Relaxed structures: UCr6P4

One point defect at a time was put into UCr6P4: Cr-on-P antisite (9-fold site); Cr vacancy (4-fold site). The perfect cell has 33 atoms. In each cell the atoms and the lattice relaxed.

UCr6P4 (P-6m2), relaxed in r2SCAN:
{"group": "P-6m2", "cell": {"a": 7.068, "c": 3.187}, "sites": [["Cr", "3j", 0.2631, 0.1316, 0], ["Cr", "3k", 0.5318, 0.0637, 0.5], ["P", "1e", "2/3", "1/3", 0], ["P", "3k", 0.1452, 0.2905, 0.5], ["U", "1c", "1/3", "2/3", 0]]}

UCr6P4 (P-6m2), relaxed in PBEsol:
{"group": "P-6m2", "cell": {"a": 7.037, "c": 3.161}, "sites": [["Cr", "3j", 0.1314, 0.2628, 0], ["Cr", "3k", 0.0628, 0.5314, 0.5], ["P", "1c", "1/3", "2/3", 0], ["P", "3k", 0.2902, 0.1451, 0.5], ["U", "1e", "2/3", "1/3", 0]]}

UCr6P4 (P-6m2), relaxed in r2SCAN+rVV10:
{"group": "P-6m2", "cell": {"a": 7.056, "c": 3.177}, "sites": [["Cr", "3j", 0.2634, 0.1317, 0], ["Cr", "3k", 0.5317, 0.0635, 0.5], ["P", "1e", "2/3", "1/3", 0], ["P", "3k", 0.1452, 0.2904, 0.5], ["U", "1c", "1/3", "2/3", 0]]}

A neutral Cr-on-P antisite (9-fold site) in UCr6P4 (P-6m2), 33-atom cell, relaxed in r2SCAN:
{"group": "R32", "cell": {"a": 12.263, "c": 9.581}, "sites": [["Cr", "3a", 0, 0, 0], ["Cr", "9d", 0, 0.7985, 0], ["Cr", "9e", 0, 0.1344, 0.5], ["Cr", "18f", 0.0007, 0.1357, 0.826], ["Cr", "18f", 0.0026, 0.8001, 0.3329], ["P", "6c", 0, 0, 0.3352], ["P", "9e", 0, 0.5234, 0.5], ["P", "18f", 0.0002, 0.5213, 0.1677], ["U", "9d", 0, 0.3303, 0]]}

A neutral Cr-on-P antisite (9-fold site) in UCr6P4 (P-6m2), 33-atom cell, relaxed in PBEsol:
{"group": "R32", "cell": {"a": 12.198, "c": 9.517}, "sites": [["Cr", "3b", 0, 0, 0.5], ["Cr", "9d", 0, 0.1349, 0], ["Cr", "9e", 0, 0.7984, 0.5], ["Cr", "18f", 0.0007, 0.136, 0.3262], ["Cr", "18f", 0.0022, 0.7995, 0.8334], ["P", "6c", 0, 0, 0.1645], ["P", "9d", 0, 0.5231, 0], ["P", "18f", 0, 0.5213, 0.3323], ["U", "9e", 0, 0.3314, 0.5]]}

A neutral Cr-on-P antisite (9-fold site) in UCr6P4 (P-6m2), 33-atom cell, relaxed in r2SCAN+rVV10:
{"group": "R32", "cell": {"a": 12.239, "c": 9.551}, "sites": [["Cr", "3b", 0, 0, 0.5], ["Cr", "9d", 0, 0.1345, 0], ["Cr", "9e", 0, 0.7986, 0.5], ["Cr", "18f", 0.0006, 0.1357, 0.3261], ["Cr", "18f", 0.0025, 0.8002, 0.8329], ["P", "6c", 0, 0, 0.1648], ["P", "9d", 0, 0.5234, 0], ["P", "18f", 0.0002, 0.5214, 0.6676], ["U", "9e", 0, 0.3304, 0.5]]}
